Computed properties of TiPdAlAs (Pmn21)

The starting structure is that of PdSi (Pnma), with half of the Pd replaced by Ti and Si replaced by equal parts of Al and As in one ordered arrangement.

How was it computed?
VASP relaxed the cell in PBE, with PBE PAW potentials (Al, Ti_sv, As, Pd), a 450 eV cutoff, Gaussian smearing of 0.1 eV. A copy was also relaxed with the machine-learned potential PET-OMat-S.

Computing times, on virtual CPUs of a shared server
Method | k-points | One run
PBE (VASP) | 10×6×6 | 4.2 min on 1 CPU
PET-OMat-S | n/a | under 1 s on 1 CPU
One run is the wall time to compute the 8-atom cell from scratch, at fixed geometry with those k-points, plus any analysis of its bands, orbitals and charges, which differs between methods.

The density of states is a broadened average over interpolated bands, and can be 20% or more from the value at the Fermi level itself.

What does the calculation predict?
Property | PBE | PET-OMat-S
Formation energy (eV/atom) | −0.524 | −0.513
Volume per atom (Å³) | 17.09 | 17.15
Bulk modulus (GPa) | n/a | 105
Density of states at E_F (states/eV per atom) | 0.63 | n/a

It has no band gap in PBE, and the states at the Fermi level are mainly Ti d.

What is known of its stability?
At 0 K, PET-OMat-S finds no imaginary vibration in a supercell of 64 atoms.

Where are the atoms?
{"space_group": "Pmn21 (No. 31)", "abc_angstrom": [3.588, 5.824, 6.543], "angles": [90, 90, 90], "sites": [["Al", "2a", 0, 0.4009, 0.0737], ["Ti", "2a", 0, 0.2477, 0.6771], ["As", "2a", 0, 0.9073, 0.4296], ["Pd", "2a", 0, 0.7375, 0.8195]]}